Relaxed structures: KNiF3

Biaxial strain was applied to KNiF3 in the (001) plane. Positive strain is tensile. The atoms and the rest of the lattice relaxed, so that the only stress is the imposed one.

KNiF3 (Pm-3m), -3% biaxial strain in the (001) plane, spin-polarized, relaxed in PBE:
{"group": "P4/mmm", "cell": {"a": 3.938, "c": 4.144}, "sites": [["F", "1c", 0.5, 0.5, 0], ["F", "2e", 0, 0.5, 0.5], ["K", "1a", 0, 0, 0], ["Ni", "1d", 0.5, 0.5, 0.5]]}

KNiF3 (Pm-3m), -3% biaxial strain in the (001) plane, spin-polarized, relaxed in r2SCAN:
{"group": "P4/mmm", "cell": {"a": 3.876, "c": 4.07}, "sites": [["F", "1c", 0.5, 0.5, 0], ["F", "2e", 0, 0.5, 0.5], ["K", "1a", 0, 0, 0], ["Ni", "1d", 0.5, 0.5, 0.5]]}

KNiF3 (Pm-3m), -1.5% biaxial strain in the (001) plane, spin-polarized, relaxed in PBE:
{"group": "P4/mmm", "cell": {"a": 3.999, "c": 4.1}, "sites": [["F", "1c", 0.5, 0.5, 0], ["F", "2e", 0, 0.5, 0.5], ["K", "1a", 0, 0, 0], ["Ni", "1d", 0.5, 0.5, 0.5]]}

KNiF3 (Pm-3m), +1.5% biaxial strain in the (001) plane, spin-polarized, relaxed in PBE:
{"group": "P4/mmm", "cell": {"a": 4.12, "c": 4.023}, "sites": [["F", "1c", 0.5, 0.5, 0], ["F", "2e", 0, 0.5, 0.5], ["K", "1a", 0, 0, 0], ["Ni", "1d", 0.5, 0.5, 0.5]]}

KNiF3 (Pm-3m), +3% biaxial strain in the (001) plane, spin-polarized, relaxed in PBE:
{"group": "P4/mmm", "cell": {"a": 4.181, "c": 3.99}, "sites": [["F", "1c", 0.5, 0.5, 0], ["F", "2e", 0, 0.5, 0.5], ["K", "1a", 0, 0, 0], ["Ni", "1d", 0.5, 0.5, 0.5]]}

KNiF3 (Pm-3m), +3% biaxial strain in the (001) plane, spin-polarized, relaxed in r2SCAN:
{"group": "P4/mmm", "cell": {"a": 4.116, "c": 3.933}, "sites": [["F", "1c", 0.5, 0.5, 0], ["F", "2e", 0, 0.5, 0.5], ["K", "1a", 0, 0, 0], ["Ni", "1d", 0.5, 0.5, 0.5]]}

KNiF3 (Pm-3m), +3% biaxial strain in the (001) plane, other dimensions held, spin-polarized, relaxed in PBE:
{"group": "P4/mmm", "cell": {"a": 4.181, "c": 4.06}, "sites": [["F", "1c", 0.5, 0.5, 0], ["F", "2e", 0, 0.5, 0.5], ["K", "1a", 0, 0, 0], ["Ni", "1d", 0.5, 0.5, 0.5]]}

KNiF3 (Pm-3m), +3% biaxial strain in the (001) plane, other dimensions held, spin-polarized, relaxed in r2SCAN:
{"group": "P4/mmm", "cell": {"a": 4.116, "c": 3.996}, "sites": [["F", "1c", 0.5, 0.5, 0], ["F", "2e", 0, 0.5, 0.5], ["K", "1a", 0, 0, 0], ["Ni", "1d", 0.5, 0.5, 0.5]]}
